Relaxed structures: OsSe2

Films of OsSe2 with (001) faces were cut to different thicknesses. Each has the bulk's composition, and bare surfaces. The in-plane lattice was held at the bulk's, and all atoms relaxed.

The (001) surface of OsSe2 (Pa-3), 5.9 Å film, relaxed in PBEsol (VASP):
12
Lattice="5.9429 0 0 0 5.9429 0 0 0 17.4264" pbc="T T F"
Se 5.153 0.791 6.503
Se 3.761 3.762 6.503
Os 5.873 2.934 7.378
Os 3.042 5.906 7.378
Se 2.209 2.218 7.876
Se 0.763 5.19 7.876
Se 5.18 2.218 9.551
Se 3.734 5.19 9.551
Os 2.901 2.934 10.049
Os 0.07 5.906 10.049
Se 2.182 0.791 10.924
Se 0.79 3.762 10.924

The (001) surface of OsSe2 (Pa-3), 8.9 Å film, relaxed in PBEsol (VASP):
18
Lattice="5.9429 0 0 0 5.9429 0 0 0 20.3981" pbc="T T F"
Se 5.177 0.753 6.511
Se 3.737 3.725 6.511
Os 5.884 2.905 7.343
Os 3.031 5.877 7.343
Se 2.234 2.205 7.908
Se 0.737 5.176 7.908
Se 5.201 2.231 9.478
Se 3.713 5.202 9.478
Os 0 0 10.199
Os 2.971 2.971 10.199
Se 2.23 0.741 10.92
Se 0.742 3.712 10.92
Se 5.206 0.767 12.49
Se 3.709 3.738 12.49
Os 2.912 0.066 13.055
Os 0.059 3.038 13.055
Se 2.206 2.218 13.887
Se 0.765 5.189 13.887

The (001) surface of OsSe2 (Pa-3), 11.9 Å film, relaxed in PBEsol (VASP):
24
Lattice="5.9429 0 0 0 5.9429 0 0 0 23.3698" pbc="T T F"
Se 5.178 0.768 6.511
Se 3.737 3.739 6.511
Os 5.883 2.918 7.342
Os 3.031 5.89 7.342
Se 2.231 2.218 7.905
Se 0.74 5.19 7.905
Se 5.203 2.249 9.479
Se 3.711 5.22 9.479
Os 0.004 0.016 10.184
Os 2.967 2.988 10.184
Se 2.244 0.745 10.937
Se 0.728 3.716 10.937
Se 5.215 0.745 12.432
Se 3.699 3.716 12.432
Os 2.976 0.016 13.186
Os 5.939 2.988 13.186
Se 2.232 2.249 13.891
Se 0.74 5.22 13.891
Se 5.202 2.218 15.465
Se 3.712 5.19 15.465
Os 2.912 2.918 16.028
Os 0.06 5.89 16.028
Se 2.206 0.768 16.859
Se 0.765 3.739 16.859
